TiTaSi (P4/nmm)

TiTaSi was modelled from HfTaSi (P4/nmm) by replacing Hf by Ti.

Method
The geometry is from r2SCAN (our DFT code, 500 eV cutoff) under symmetry constraints. Values from the hybrid HSE06 (our DFT code) follow a separate relaxation.

Computing times, on virtual CPUs of a shared AMD EPYC server
Method | k-points | One run
r2SCAN (our DFT code) | 10×10×5 | 31 s on 1 CPU
TM (VASP) | 10×10×5 | not given
SCAN (VASP) | 10×10×5 | not given
HSE06 (our DFT code) | 8×8×4 | 61 s on 2 CPUs
PBEsol+DMFT (w2dynamics) | 12×12×6 | not given
One run is the wall time to compute the 6-atom cell from scratch, at fixed geometry with those k-points, plus any analysis of its bands, orbitals and charges, which differs between methods. DMFT's k-points and times are for primitive cells, which can have fewer atoms, and one run covers its bands and all the iterations of its loop.

The plasma energy is the unscreened one, from the bands' slopes on the Fermi surface, which was sampled on a fine grid of its own, and not on the k-mesh. It is not the plasmon's energy, which is shifted by transitions between bands. Among metals that have been measured, Drude fits to optical data mostly come within 10% of such values for simple and noble metals. They are up to about 40% lower for transition metals and their compounds, and lower still for strongly correlated ones. The mean over directions is a root mean square, and can be far from the value in any one direction: here the values in the basal plane and along c differ by a factor of up to 1.7. Spin-orbit coupling can matter with Ta: in tests on metals with 5d elements, it lowered the plasma energy by 5% typically and 17% at most. The product ρλ of resistivity and mean free path follows from the Fermi surface alone, which was sampled on a fine grid of its own, and not on the k-mesh. It assumes one mean free path λ for all electrons, and gives neither ρ nor λ by itself. The smaller it is, the less resistivity a thin film's or wire's surfaces add. As a guide to real films it is rough: among metals that have been measured, fits to resistivity against thickness match it for some, and are larger for most, at times tenfold. The mean over directions is a harmonic one, and can be far from the value in any one direction: here the values in the basal plane and along c differ by a factor of up to 1.9. Spin-orbit coupling can matter with Ta: in tests on W and Pt, it raised ρλ by 10 to 25%. HSE06 tends to make a metal's bands too wide and its moments too large, so a GGA is often nearer to measurement.

Structure
The crystal is tetragonal (P4/nmm). Its primitive cell in POSCAR format:
TiTaSi
1.0
3.7387 0 0
0 3.7387 0
0 0 7.0898
Si Ti Ta
2 2 2
Direct
0.5 0 0.7245
0 0.5 0.2755
0.5 0 0.3601
0 0.5 0.6399
0 0 0
0.5 0.5 0

Properties
Property | r2SCAN | HSE06
Formation energy (eV/atom) | −0.546 | −0.573
Volume per atom (Å³) | 16.52 | 16.41
Drude plasma energy (mean over directions), in eV | 4.24 | n/a
Resistivity times mean free path, ρλ (mean over directions), in 10⁻¹⁶ Ω m² | 14.2 | n/a

It has no band gap in r2SCAN, and the states at the Fermi level are mainly Ti d and Ta d. It has none in HSE06 either. Dynamical mean-field theory (PBEsol+DMFT in w2dynamics; U = 3.7 eV and J = 0.57 eV on Ti d) describes the paramagnet at 600 K. Such results depend on U and J. The paramagnet is a Fermi liquid. It has a mass enhancement of 1.1 and no large unscreened d moment.

Stability
At 0 K, PBEsol in our DFT code finds it unstable against strain.